Relaxed structures: ZrTiZnGa

The amount of Li in ZrTiZnGa was varied, by putting it in place of one Ga atom in cells of 32 and 20 atoms. In each cell the atoms and the lattice relaxed.

Li substituting for Ga in ZrTiZnGa (I-4m2), 12.5% Li, relaxed in r2SCAN:
{"group": "I-4m2", "cell": {"a": 8.412, "c": 15.325}, "sites": [["Ga", "2d", 0, 0.5, 0.75], ["Ga", "4e", 0, 0, 0.2502], ["Ga", "8g", 0.2492, 0.2492, 0], ["Li", "2c", 0, 0.5, 0.25], ["Ti", "8i", 0, 0.2448, 0.3773], ["Ti", "8i", 0, 0.2495, 0.8752], ["Zn", "2a", 0, 0, 0], ["Zn", "2b", 0, 0, 0.5], ["Zn", "4f", 0, 0.5, 0.003], ["Zn", "8h", 0.2461, 0.2539, 0.25], ["Zr", "8i", 0, 0.2499, 0.1257], ["Zr", "8i", 0, 0.2518, 0.6253]]}

Li substituting for Ga in ZrTiZnGa (I-4m2), 12.5% Li, relaxed in PBEsol:
{"group": "I-4m2", "cell": {"a": 8.301, "c": 15.328}, "sites": [["Ga", "2d", 0, 0.5, 0.75], ["Ga", "4e", 0, 0, 0.2501], ["Ga", "8g", 0.2494, 0.2494, 0], ["Li", "2c", 0, 0.5, 0.25], ["Ti", "8i", 0, 0.2458, 0.3773], ["Ti", "8i", 0, 0.2496, 0.875], ["Zn", "2a", 0, 0, 0], ["Zn", "2b", 0, 0, 0.5], ["Zn", "4f", 0, 0.5, 0.0024], ["Zn", "8h", 0.2465, 0.2535, 0.25], ["Zr", "8i", 0, 0.2497, 0.1253], ["Zr", "8i", 0, 0.2513, 0.6252]]}

Li substituting for Ga in ZrTiZnGa (I-4m2), 12.5% Li, relaxed in HSE06:
{"group": "I-4m2", "cell": {"a": 8.415, "c": 15.421}, "sites": [["Ga", "2d", 0, 0.5, 0.75], ["Ga", "4e", 0, 0, 0.2501], ["Ga", "8g", 0.2492, 0.2492, 0], ["Li", "2c", 0, 0.5, 0.25], ["Ti", "8i", 0, 0.2444, 0.3776], ["Ti", "8i", 0, 0.2493, 0.8751], ["Zn", "2a", 0, 0, 0], ["Zn", "2b", 0, 0, 0.5], ["Zn", "4f", 0, 0.5, 0.0032], ["Zn", "8h", 0.2463, 0.2537, 0.25], ["Zr", "8i", 0, 0.2501, 0.1259], ["Zr", "8i", 0, 0.2518, 0.6255]]}

Li substituting for Ga in ZrTiZnGa (I-4m2), 20% Li, relaxed in r2SCAN:
{"group": "I-4", "cell": {"a": 9.465, "c": 7.573}, "sites": [["Ga", "8g", 0.0983, 0.1993, 0.2508], ["Li", "2d", 0, 0.5, 0.75], ["Ti", "2b", 0, 0, 0.5], ["Ti", "8g", 0.1015, 0.7025, 0.0048], ["Zn", "2c", 0, 0.5, 0.25], ["Zn", "8g", 0.0969, 0.2057, 0.7489], ["Zr", "2a", 0, 0, 0], ["Zr", "8g", 0.1005, 0.699, 0.4996]]}

Li substituting for Ga in ZrTiZnGa (I-4m2), 20% Li, relaxed in PBEsol:
{"group": "I-4", "cell": {"a": 9.318, "c": 7.608}, "sites": [["Ga", "8g", 0.0992, 0.1989, 0.2506], ["Li", "2d", 0, 0.5, 0.75], ["Ti", "2b", 0, 0, 0.5], ["Ti", "8g", 0.1013, 0.7021, 0.0049], ["Zn", "2c", 0, 0.5, 0.25], ["Zn", "8g", 0.0971, 0.2057, 0.7492], ["Zr", "2a", 0, 0, 0], ["Zr", "8g", 0.1005, 0.6994, 0.4984]]}

Li substituting for Ga in ZrTiZnGa (I-4m2), 20% Li, relaxed in HSE06:
{"group": "I-4", "cell": {"a": 9.512, "c": 7.543}, "sites": [["Ga", "8g", 0.0962, 0.2012, 0.2508], ["Li", "2d", 0, 0.5, 0.75], ["Ti", "2b", 0, 0, 0.5], ["Ti", "8g", 0.1015, 0.7022, 0.0043], ["Zn", "2c", 0, 0.5, 0.25], ["Zn", "8g", 0.0981, 0.2033, 0.7481], ["Zr", "2a", 0, 0, 0], ["Zr", "8g", 0.1007, 0.6982, 0.5035]]}
